Relaxed structures: Ga3P2As

One point defect at a time was put into Ga3P2As: As-on-P antisite (site 1 of 2); As-on-P antisite (site 2 of 2); Ga vacancy (next to 4 P). The perfect cell has 24 atoms. Its lattice was held, and the atoms relaxed.

A neutral As-on-P antisite (site 1 of 2) in Ga3P2As (P3m1), 24-atom cell, relaxed in r2SCAN:
{"group": "P3m1", "cell": {"a": 7.81, "c": 9.568}, "sites": [["As", "1a", 0, 0, 0.082], ["As", "1b", "1/3", "2/3", 0.7476], ["As", "3d", 0.5009, 0.0019, 0.0852], ["Ga", "1a", 0, 0, 0.3368], ["Ga", "1b", "1/3", "2/3", 0.0008], ["Ga", "1c", "2/3", "1/3", 0.6669], ["Ga", "3d", 0.1634, 0.3268, 0.6646], ["Ga", "3d", 0.3332, 0.1666, 0.9931], ["Ga", "3d", 0.5005, 0.001, 0.3406], ["P", "1c", "2/3", "1/3", 0.4209], ["P", "3d", 0.166, 0.332, 0.4181], ["P", "3d", 0.3334, 0.1667, 0.7468]]}

A neutral As-on-P antisite (site 1 of 2) in Ga3P2As (P3m1), 24-atom cell, relaxed in PBE:
{"group": "P3m1", "cell": {"a": 7.897, "c": 9.675}, "sites": [["As", "1a", 0, 0, 0.0819], ["As", "1b", "1/3", "2/3", 0.7475], ["As", "3d", 0.501, 0.0021, 0.0853], ["Ga", "1a", 0, 0, 0.3371], ["Ga", "1b", "1/3", "2/3", 0.001], ["Ga", "1c", "2/3", "1/3", 0.6668], ["Ga", "3d", 0.1632, 0.3265, 0.6645], ["Ga", "3d", 0.3332, 0.1666, 0.9926], ["Ga", "3d", 0.5005, 0.001, 0.341], ["P", "1c", "2/3", "1/3", 0.4212], ["P", "3d", 0.166, 0.3319, 0.4182], ["P", "3d", 0.3334, 0.1667, 0.7465]]}

A neutral As-on-P antisite (site 2 of 2) in Ga3P2As (P3m1), 24-atom cell, relaxed in r2SCAN:
{"group": "P3m1", "cell": {"a": 7.81, "c": 9.568}, "sites": [["As", "1a", 0, 0, 0.4196], ["As", "1b", "1/3", "2/3", 0.0852], ["As", "3d", 0.3348, 0.1674, 0.0823], ["Ga", "1a", 0, 0, 0.6733], ["Ga", "1b", "1/3", "2/3", 0.3398], ["Ga", "1c", "2/3", "1/3", 0.9905], ["Ga", "3d", 0, 0.5, 0.6666], ["Ga", "3d", 0.1671, 0.3343, 0.9945], ["Ga", "3d", 0.3401, 0.1701, 0.3375], ["P", "1c", "2/3", "1/3", 0.7451], ["P", "3d", 0.0002, 0.5001, 0.4195], ["P", "3d", 0.1674, 0.3347, 0.7485]]}

A neutral As-on-P antisite (site 2 of 2) in Ga3P2As (P3m1), 24-atom cell, relaxed in PBE:
{"group": "P3m1", "cell": {"a": 7.897, "c": 9.675}, "sites": [["As", "1a", 0, 0, 0.4198], ["As", "1b", "1/3", "2/3", 0.0852], ["As", "3d", 0.3349, 0.1675, 0.0822], ["Ga", "1a", 0, 0, 0.6737], ["Ga", "1b", "1/3", "2/3", 0.3402], ["Ga", "1c", "2/3", "1/3", 0.9898], ["Ga", "3d", 0, 0.5, 0.6666], ["Ga", "3d", 0.1672, 0.3343, 0.9942], ["Ga", "3d", 0.3406, 0.1703, 0.3378], ["P", "1c", "2/3", "1/3", 0.7447], ["P", "3d", 0.0002, 0.5001, 0.4197], ["P", "3d", 0.1674, 0.3348, 0.7484]]}

A neutral Ga vacancy (next to 4 P) in Ga3P2As (P3m1), 24-atom cell, spin-polarized, relaxed in r2SCAN:
{"group": "P3m1", "cell": {"a": 7.81, "c": 9.568}, "sites": [["As", "1c", "2/3", "1/3", 0.0838], ["As", "3d", 0.1676, 0.3351, 0.0847], ["Ga", "1a", 0, 0, 0.9943], ["Ga", "1c", "2/3", "1/3", 0.3415], ["Ga", "3d", 0.001, 0.5005, 0.9874], ["Ga", "3d", 0.1704, 0.3409, 0.3444], ["Ga", "3d", 0.3337, 0.1669, 0.6659], ["P", "1a", 0, 0, 0.7469], ["P", "1b", "1/3", "2/3", 0.4332], ["P", "3d", 0.3321, 0.166, 0.4183], ["P", "3d", 0.5015, 0.0029, 0.7438]]}

A neutral Ga vacancy (next to 4 P) in Ga3P2As (P3m1), 24-atom cell, spin-polarized, relaxed in PBE:
{"group": "P3m1", "cell": {"a": 7.897, "c": 9.675}, "sites": [["As", "1b", "1/3", "2/3", 0.0828], ["As", "3d", 0.3312, 0.1656, 0.085], ["Ga", "1b", "1/3", "2/3", 0.3413], ["Ga", "1c", "2/3", "1/3", 0.9938], ["Ga", "3d", 0.0022, 0.5011, 0.6679], ["Ga", "3d", 0.166, 0.332, 0.9853], ["Ga", "3d", 0.3272, 0.1636, 0.3454], ["P", "1a", 0, 0, 0.4321], ["P", "1c", "2/3", "1/3", 0.7466], ["P", "3d", 0.1652, 0.3304, 0.7423], ["P", "3d", 0.5004, 0.0008, 0.4197]]}
